Relaxed structures: GaAlO3

One point defect at a time was put into GaAlO3: O vacancy (site 1 of 2); Al vacancy. The perfect cell has 40 atoms. Its lattice was held, and the atoms relaxed.

A neutral O vacancy (site 1 of 2) in GaAlO3 (R32), 40-atom cell, relaxed in PBEsol (VASP):
{"group": "C2", "cell": {"a": 10.475, "b": 9.788, "c": 7.168, "beta": 95.32}, "sites": [["Al", "4c", 0.1038, 0.0008, 0.3979], ["Al", "4c", 0.1091, 0.4905, 0.3897], ["Al", "4c", 0.1469, 0.7517, 0.1014], ["Al", "4c", 0.1496, 0.2498, 0.1074], ["Ga", "4c", 0.1042, 0.0017, 0.8936], ["Ga", "4c", 0.1052, 0.4998, 0.8951], ["Ga", "4c", 0.1163, 0.7381, 0.5924], ["Ga", "4c", 0.1498, 0.2511, 0.5999], ["O", "2a", 0, 0.344, 0], ["O", "2a", 0, 0.8432, 0], ["O", "2b", 0, 0.1491, 0.5], ["O", "4c", 0.0717, 0.4347, 0.642], ["O", "4c", 0.0732, 0.9281, 0.6461], ["O", "4c", 0.0784, 0.5815, 0.1629], ["O", "4c", 0.0801, 0.0795, 0.1582], ["O", "4c", 0.1713, 0.325, 0.343], ["O", "4c", 0.1715, 0.8311, 0.3392], ["O", "4c", 0.1731, 0.6773, 0.8496], ["O", "4c", 0.1771, 0.179, 0.8537], ["O", "4c", 0.2467, 0.5909, 0.4964], ["O", "4c", 0.2498, 0.3982, 0.003]]}

A neutral Al vacancy in GaAlO3 (R32), 40-atom cell, spin-polarized, relaxed in PBEsol (VASP):
{"group": "R3", "cell": {"a": 9.788, "c": 13.23}, "sites": [["Al", "3a", 0, 0, 0.9081], ["Al", "9b", 0.1669, 0.8321, 0.4362], ["Al", "9b", 0.1686, 0.3386, 0.2306], ["Ga", "3a", 0, 0, 0.3972], ["Ga", "3a", 0, 0, 0.6088], ["Ga", "9b", 0.1671, 0.8278, 0.9397], ["Ga", "9b", 0.17, 0.3464, 0.7289], ["O", "9b", 0.0025, 0.845, 0.5005], ["O", "9b", 0.0036, 0.1566, 0.991], ["O", "9b", 0.005, 0.8344, 0.8335], ["O", "9b", 0.0075, 0.3371, 0.8299], ["O", "9b", 0.0219, 0.6845, 0.336], ["O", "9b", 0.0233, 0.1857, 0.3313], ["O", "9b", 0.1468, 0.6787, 0.836], ["O", "9b", 0.1641, 0.48, 0.3339]]}
